Relaxed structures: Ni4CuAl5

In Ni4CuAl5, every Al atom was replaced by In or Sn. Each began in the structure of Ni4CuAl5, and the atoms and the lattice relaxed within its symmetry.

Ni4CuAl5 (P4/m), relaxed in LDA (GPAW):
{"group": "P4/m", "cell": {"a": 6.411, "c": 2.82}, "sites": [["Al", "1d", 0.5, 0.5, 0.5], ["Al", "4k", 0.1012, 0.3093, 0.5], ["Cu", "1a", 0, 0, 0], ["Ni", "4j", 0.2029, 0.6054, 0]]}

Ni4CuAl5 (P4/m), relaxed in TPSS (VASP):
{"group": "P4/m", "cell": {"a": 6.498, "c": 2.852}, "sites": [["Al", "1d", 0.5, 0.5, 0.5], ["Al", "4k", 0.1012, 0.3097, 0.5], ["Cu", "1a", 0, 0, 0], ["Ni", "4j", 0.2031, 0.6056, 0]]}

Ni4CuAl5 (P4/m), relaxed in vdW-DF (SIESTA):
{"group": "P4/m", "cell": {"a": 6.612, "c": 2.914}, "sites": [["Al", "1d", 0.5, 0.5, 0.5], ["Al", "4k", 0.1014, 0.3103, 0.5], ["Cu", "1a", 0, 0, 0], ["Ni", "4j", 0.2027, 0.6063, 0]]}

Ni4CuIn5 (P4/m), relaxed in PBEsol (VASP):
{"group": "P4/m", "cell": {"a": 6.965, "c": 3.128}, "sites": [["Cu", "1a", 0, 0, 0], ["In", "1d", 0.5, 0.5, 0.5], ["In", "4k", 0.1, 0.3085, 0.5], ["Ni", "4j", 0.2037, 0.6096, 0]]}

Ni4CuIn5 (P4/m), relaxed in LDA (GPAW):
{"group": "P4/m", "cell": {"a": 6.863, "c": 3.091}, "sites": [["Cu", "1a", 0, 0, 0], ["In", "1d", 0.5, 0.5, 0.5], ["In", "4k", 0.1, 0.3085, 0.5], ["Ni", "4j", 0.2036, 0.6097, 0]]}

Ni4CuIn5 (P4/m), relaxed in TPSS (VASP):
{"group": "P4/m", "cell": {"a": 7.0, "c": 3.139}, "sites": [["Cu", "1a", 0, 0, 0], ["In", "1d", 0.5, 0.5, 0.5], ["In", "4k", 0.1002, 0.3082, 0.5], ["Ni", "4j", 0.2034, 0.6086, 0]]}

Ni4CuIn5 (P4/m), relaxed in vdW-DF (SIESTA):
{"group": "P4/m", "cell": {"a": 7.2, "c": 3.219}, "sites": [["Cu", "1a", 0, 0, 0], ["In", "1d", 0.5, 0.5, 0.5], ["In", "4k", 0.0994, 0.3104, 0.5], ["Ni", "4j", 0.205, 0.6133, 0]]}

Ni4CuSn5 (P4/m), unstable to distortion according to a learned potential, relaxed in PBEsol (VASP):
{"group": "P4/m", "cell": {"a": 7.18, "c": 3.16}, "sites": [["Cu", "1a", 0, 0, 0], ["Ni", "4j", 0.2267, 0.6082, 0], ["Sn", "1d", 0.5, 0.5, 0.5], ["Sn", "4k", 0.0936, 0.3115, 0.5]]}

Ni4CuSn5 (P4/m), unstable to distortion according to a learned potential, relaxed in LDA (GPAW):
{"group": "P4/m", "cell": {"a": 7.092, "c": 3.123}, "sites": [["Cu", "1a", 0, 0, 0], ["Ni", "4j", 0.2283, 0.6092, 0], ["Sn", "1d", 0.5, 0.5, 0.5], ["Sn", "4k", 0.0931, 0.3117, 0.5]]}

Ni4CuSn5 (P4/m), unstable to distortion according to a learned potential, relaxed in TPSS (VASP):
{"group": "P4/m", "cell": {"a": 7.206, "c": 3.173}, "sites": [["Cu", "1a", 0, 0, 0], ["Ni", "4j", 0.2246, 0.6064, 0], ["Sn", "1d", 0.5, 0.5, 0.5], ["Sn", "4k", 0.0948, 0.3112, 0.5]]}

Ni4CuSn5 (P4/m), unstable to distortion according to a learned potential, relaxed in vdW-DF (SIESTA):
{"group": "P4/m", "cell": {"a": 7.433, "c": 3.386}, "sites": [["Cu", "1a", 0, 0, 0], ["Ni", "4j", 0.2674, 0.6571, 0], ["Sn", "1d", 0.5, 0.5, 0.5], ["Sn", "4k", 0.0681, 0.312, 0.5]]}
